Crystal record: Sc3AuIn2Al3 (P-62m)

This crystal was built from Sc3IrIn2Al3 (P-62m) by replacing Ir by Au.

Method
The geometry is from r2SCAN (our DFT code, 500 eV cutoff) under symmetry constraints. Values from PBEsol (our DFT code) follow a separate relaxation.

Computing times, on virtual CPUs of a shared AMD EPYC server
Method | k-points | One run
r2SCAN (our DFT code) | 6×6×8 | 52 s on 1 CPU
PBEsol (our DFT code) | 6×6×8 | 36 s on 1 CPU
TM (VASP) | 6×6×8 | not given
rSCAN (GPAW) | 6×6×8 | not given
HSE06 (our DFT code) | 6×6×8 | 40 s on 8 CPUs
HSE12 (our DFT code) | 6×6×8 | 56 s on 8 CPUs
One run is the wall time to compute the 9-atom cell from scratch, at fixed geometry with those k-points, plus any analysis of its bands, orbitals and charges, which differs between methods.

The resistivity is only the part that phonons cause in a perfect, ordered crystal, by the Boltzmann equation with harmonic phonons and no thermal expansion. In tests, half of 74 compounds measured 1.1 to 2 times r2SCAN's value, or 1.2 to 2.1 times PBEsol's, in part from their defects. A quarter measured more, carbides often several times as much, and a few about a third less than was computed. Spin-orbit coupling is left out, and can matter with Au: in tests with Ta, W, Re, Ir and Pt, leaving it out put the resistivity 4 to 36% low. The mean over directions is the inverse of the mean conductivity, and is near a polycrystal's value.

Structure
The crystal is hexagonal (P-62m). Its primitive cell in JSON:
{"lattice_angstrom": [[6.9994, 0.0, 0.0], [-3.4997, 6.0617, 0.0], [0.0, 0.0, 4.2069]], "species": ["Al", "Al", "Al", "Sc", "Sc", "Sc", "In", "In", "Au"], "fractional": [[0.7649, 0.0, 0.5], [0.2351, 0.2351, 0.5], [0.0, 0.7649, 0.5], [0.4093, 0.0, 0.0], [0.5907, 0.5907, 0.0], [0.0, 0.4093, 0.0], [0.3333, 0.6667, 0.5], [0.6667, 0.3333, 0.5], [0.0, 0.0, 0.0]]}

Properties
Method | Formation energy (eV/atom) | Volume per atom (Å³) | Resistivity from phonons at 300 K (mean over directions), in μΩ cm | Bulk modulus (GPa)
r2SCAN | −0.585 | 19.83 | 43.3 | n/a
PBEsol | −0.544 | 19.45 | 40.7 | 92

It has no band gap in r2SCAN, and the states at the Fermi level are mainly Sc d. It has none in HSE06 or HSE12 either.

Stability
At 0 K, r2SCAN finds no imaginary vibration in a supercell of 108 atoms.